Relaxed structures: HfS2

In HfS2, one S atom in 18 was replaced by P, Cl or Te. All runs used one cell of 27 atoms, in which the atoms and the lattice relaxed.

P substituting for S in HfS2 (P-3m1), 1 in 18, relaxed in r2SCAN+D3(BJ) (VASP):
{"group": "R3m", "cell": {"a": 10.876, "c": 17.284}, "sites": [["Hf", "9b", 0.1104, 0.2208, 0.5565], ["Hf", "9b", 0.111, 0.2219, 0.2221], ["Hf", "9b", 0.111, 0.5555, 0.555], ["P", "3a", 0, 0, 0.6421], ["S", "3a", 0, 0, 0.3049], ["S", "3a", 0, 0, 0.9709], ["S", "9b", 0.2214, 0.1107, 0.8054], ["S", "9b", 0.2219, 0.1109, 0.139], ["S", "9b", 0.2221, 0.111, 0.4732], ["S", "18c", 0.0016, 0.3338, 0.9713]]}

P substituting for S in HfS2 (P-3m1), 1 in 18, relaxed in rev-vdW-DF2 (VASP):
{"group": "R3m", "cell": {"a": 10.852, "c": 17.184}, "sites": [["Hf", "9b", 0.1102, 0.2205, 0.5564], ["Hf", "9b", 0.1109, 0.5555, 0.5551], ["Hf", "9b", 0.111, 0.222, 0.2221], ["P", "3a", 0, 0, 0.6442], ["S", "3a", 0, 0, 0.3065], ["S", "3a", 0, 0, 0.9728], ["S", "9b", 0.2213, 0.1106, 0.8038], ["S", "9b", 0.222, 0.111, 0.1374], ["S", "9b", 0.2222, 0.4443, 0.138], ["S", "18c", 0.0014, 0.3339, 0.973]]}

Cl substituting for S in HfS2 (P-3m1), 1 in 18, relaxed in r2SCAN+D3(BJ) (VASP):
{"group": "R3m", "cell": {"a": 10.824, "c": 17.669}, "sites": [["Cl", "3a", 0, 0, 0.6379], ["Hf", "9b", 0.1004, 0.5502, 0.2176], ["Hf", "9b", 0.1098, 0.5549, 0.5587], ["Hf", "9b", 0.1108, 0.2215, 0.222], ["S", "3a", 0, 0, 0.304], ["S", "3a", 0, 0, 0.9725], ["S", "9b", 0.2181, 0.1091, 0.8065], ["S", "9b", 0.2203, 0.1101, 0.4743], ["S", "9b", 0.2216, 0.4432, 0.8079], ["S", "18c", 0.0009, 0.3309, 0.6375]]}

Cl substituting for S in HfS2 (P-3m1), 1 in 18, relaxed in rev-vdW-DF2 (VASP):
{"group": "R3m", "cell": {"a": 10.804, "c": 17.557}, "sites": [["Cl", "3a", 0, 0, 0.6393], ["Hf", "9b", 0.1006, 0.5503, 0.2176], ["Hf", "9b", 0.1099, 0.5549, 0.5588], ["Hf", "9b", 0.1107, 0.2215, 0.2219], ["S", "3a", 0, 0, 0.3057], ["S", "3a", 0, 0, 0.9743], ["S", "9b", 0.218, 0.109, 0.805], ["S", "9b", 0.2204, 0.1102, 0.4725], ["S", "9b", 0.2215, 0.443, 0.8061], ["S", "18c", 0.0007, 0.3308, 0.6392]]}

Te substituting for S in HfS2 (P-3m1), 1 in 18, relaxed in r2SCAN+D3(BJ) (VASP):
{"group": "R3m", "cell": {"a": 10.913, "c": 18.007}, "sites": [["Hf", "9b", 0.1063, 0.5532, 0.2195], ["Hf", "9b", 0.1102, 0.5551, 0.5565], ["Hf", "9b", 0.1107, 0.2214, 0.2206], ["S", "3a", 0, 0, 0.3001], ["S", "3a", 0, 0, 0.9684], ["S", "9b", 0.22, 0.11, 0.8096], ["S", "9b", 0.2206, 0.1103, 0.4757], ["S", "9b", 0.2218, 0.4436, 0.8081], ["S", "18c", 0.0019, 0.335, 0.9673], ["Te", "3a", 0, 0, 0.6573]]}

Te substituting for S in HfS2 (P-3m1), 1 in 18, relaxed in rev-vdW-DF2 (VASP):
{"group": "R3m", "cell": {"a": 10.891, "c": 17.86}, "sites": [["Hf", "9b", 0.1064, 0.5532, 0.2188], ["Hf", "9b", 0.1101, 0.5551, 0.557], ["Hf", "9b", 0.1107, 0.2214, 0.2207], ["S", "3a", 0, 0, 0.302], ["S", "3a", 0, 0, 0.9706], ["S", "9b", 0.2193, 0.1097, 0.808], ["S", "9b", 0.221, 0.1105, 0.4735], ["S", "9b", 0.2216, 0.4433, 0.8065], ["S", "18c", 0.0004, 0.332, 0.3025], ["Te", "3a", 0, 0, 0.6586]]}
